Relaxed structures: In3Te

In In3Te, every Te atom was replaced by S or Se. Each began in the structure of In3Te, and the atoms and the lattice relaxed within its symmetry.

In3Te (Imm2), relaxed in r2SCAN (our DFT code):
{"group": "Imm2", "cell": {"a": 4.405, "b": 11.573, "c": 4.659}, "sites": [["In", "2a", 0, 0, 0.9498], ["In", "4d", 0, 0.2506, 0.7021], ["Te", "2b", 0, 0.5, 0.9135]]}

In3Te (Imm2), relaxed in PBEsol (our DFT code):
{"group": "Imm2", "cell": {"a": 4.355, "b": 11.034, "c": 4.657}, "sites": [["In", "2a", 0, 0, 0.005], ["In", "4d", 0, 0.2454, 0.3415], ["Te", "2b", 0, 0.5, 0.0445]]}

In3Te (Imm2), relaxed in r2SCAN+SOC (our DFT code):
{"group": "Imm2", "cell": {"a": 4.4, "b": 11.576, "c": 4.658}, "sites": [["In", "2a", 0, 0, 0.9487], ["In", "4d", 0, 0.2503, 0.7035], ["Te", "2b", 0, 0.5, 0.9117]]}

In3Te (Imm2), relaxed in HSE06 (our DFT code):
{"group": "Imm2", "cell": {"a": 4.348, "b": 11.297, "c": 4.804}, "sites": [["In", "2a", 0, 0, 0.0107], ["In", "4d", 0, 0.2455, 0.3274], ["Te", "2b", 0, 0.5, 0.0669]]}

In3Te (Imm2), relaxed in HSEsol (our DFT code):
{"group": "Imm2", "cell": {"a": 4.279, "b": 11.154, "c": 4.706}, "sites": [["In", "2a", 0, 0, 0.0148], ["In", "4d", 0, 0.2453, 0.3261], ["Te", "2b", 0, 0.5, 0.0655]]}

In3Te (Imm2), relaxed in LDA (CP2K):
{"group": "Imm2", "cell": {"a": 4.315, "b": 11.227, "c": 4.549}, "sites": [["In", "2a", 0, 0, 0.0344], ["In", "4d", 0, 0.2488, 0.3177], ["Te", "2b", 0, 0.5, 0.0627]]}

In3S (Imm2), relaxed in r2SCAN (our DFT code) (doubtful):
{"group": "Imm2", "cell": {"a": 4.039, "b": 10.758, "c": 4.896}, "sites": [["In", "2a", 0, 0, 0.8663], ["In", "4d", 0, 0.2927, 0.7033], ["S", "2b", 0, 0.5, 0.9946]]}

In3S (Imm2), relaxed in PBEsol (our DFT code):
{"group": "Imm2", "cell": {"a": 4.001, "b": 10.681, "c": 4.74}, "sites": [["In", "2a", 0, 0, 0.12], ["In", "4d", 0, 0.2907, 0.3035], ["S", "2b", 0, 0.5, 0.0055]]}

In3S (Imm2), relaxed in HSE06 (our DFT code) (doubtful: it relaxed to a cell whose proportions differ from the given one's by over 8%):
{"group": "Imm2", "cell": {"a": 3.854, "b": 10.583, "c": 5.266}, "sites": [["In", "2a", 0, 0, 0.1379], ["In", "4d", 0, 0.3048, 0.3051], ["S", "2b", 0, 0.5, 0.9844]]}

In3S (Imm2), relaxed in HSEsol (our DFT code) (doubtful: it relaxed to a cell whose proportions differ from the given one's by over 8%):
{"group": "Imm2", "cell": {"a": 3.783, "b": 10.401, "c": 5.178}, "sites": [["In", "2a", 0, 0, 0.1338], ["In", "4d", 0, 0.3031, 0.3069], ["S", "2b", 0, 0.5, 0.9849]]}

In3S (Imm2), relaxed in LDA (CP2K) (doubtful: it relaxed to a cell whose proportions differ from the given one's by over 8%):
{"group": "Imm2", "cell": {"a": 4.073, "b": 10.878, "c": 4.406}, "sites": [["In", "2a", 0, 0, 0.1205], ["In", "4d", 0, 0.2782, 0.2821], ["S", "2b", 0, 0.5, 0.0478]]}

In3Se (Imm2), relaxed in r2SCAN (our DFT code):
{"group": "Imm2", "cell": {"a": 4.112, "b": 11.334, "c": 4.704}, "sites": [["In", "2a", 0, 0, 0.0552], ["In", "4d", 0, 0.2551, 0.2704], ["Se", "2b", 0, 0.5, 0.1365]]}

In3Se (Imm2), relaxed in PBEsol (our DFT code) (doubtful: it relaxed to a cell whose proportions differ from the given one's by over 8%):
{"group": "Imm2", "cell": {"a": 4.239, "b": 11.05, "c": 4.429}, "sites": [["In", "2a", 0, 0, 0.9534], ["In", "4d", 0, 0.2608, 0.6957], ["Se", "2b", 0, 0.5, 0.9228]]}

In3Se (Imm2), relaxed in r2SCAN+SOC (our DFT code):
{"group": "Imm2", "cell": {"a": 4.104, "b": 11.33, "c": 4.707}, "sites": [["In", "2a", 0, 0, 0.0551], ["In", "4d", 0, 0.2546, 0.2697], ["Se", "2b", 0, 0.5, 0.1381]]}

In3Se (Imm2), relaxed in HSE06 (our DFT code):
{"group": "Imm2", "cell": {"a": 4.172, "b": 11.136, "c": 4.712}, "sites": [["In", "2a", 0, 0, 0.976], ["In", "4d", 0, 0.2533, 0.7023], ["Se", "2b", 0, 0.5, 0.8868]]}

In3Se (Imm2), relaxed in HSEsol (our DFT code):
{"group": "Imm2", "cell": {"a": 4.098, "b": 10.986, "c": 4.619}, "sites": [["In", "2a", 0, 0, 0.028], ["In", "4d", 0, 0.2525, 0.2973], ["Se", "2b", 0, 0.5, 0.1098]]}

In3Se (Imm2), relaxed in LDA (CP2K) (doubtful: it relaxed to a cell whose proportions differ from the given one's by over 8%):
{"group": "Imm2", "cell": {"a": 4.194, "b": 11.083, "c": 4.362}, "sites": [["In", "2a", 0, 0, 0.9356], ["In", "4d", 0, 0.2602, 0.7108], ["Se", "2b", 0, 0.5, 0.9102]]}

In3Se (Imm2), held on the lattice of In3Te, relaxed in r2SCAN (our DFT code):
{"group": "Imm2", "cell": {"a": 4.403, "b": 11.572, "c": 4.66}, "sites": [["In", "2a", 0, 0, 0.9357], ["In", "4d", 0, 0.26, 0.739], ["Se", "2b", 0, 0.5, 0.8538]]}

In3Se (Imm2), held on the lattice of In3Te, relaxed in PBEsol (our DFT code):
{"group": "Imm2", "cell": {"a": 4.355, "b": 11.036, "c": 4.657}, "sites": [["In", "2a", 0, 0, 0.9825], ["In", "4d", 0, 0.255, 0.6928], ["Se", "2b", 0, 0.5, 0.8993]]}

In3Se (Imm2), held on the lattice of In3Te, relaxed in HSE06 (our DFT code):
{"group": "Imm2", "cell": {"a": 4.348, "b": 11.293, "c": 4.806}, "sites": [["In", "2a", 0, 0, 0.0208], ["In", "4d", 0, 0.2561, 0.294], ["Se", "2b", 0, 0.5, 0.1236]]}

In3Se (Imm2), held on the lattice of In3Te, relaxed in HSEsol (our DFT code):
{"group": "Imm2", "cell": {"a": 4.279, "b": 11.157, "c": 4.705}, "sites": [["In", "2a", 0, 0, 0.0251], ["In", "4d", 0, 0.2549, 0.2929], ["Se", "2b", 0, 0.5, 0.1215]]}

In3Se (Imm2), held on the lattice of In3Te, relaxed in LDA (CP2K):
{"group": "Imm2", "cell": {"a": 4.316, "b": 11.223, "c": 4.549}, "sites": [["In", "2a", 0, 0, 0.0549], ["In", "4d", 0, 0.2587, 0.2804], ["Se", "2b", 0, 0.5, 0.1168]]}
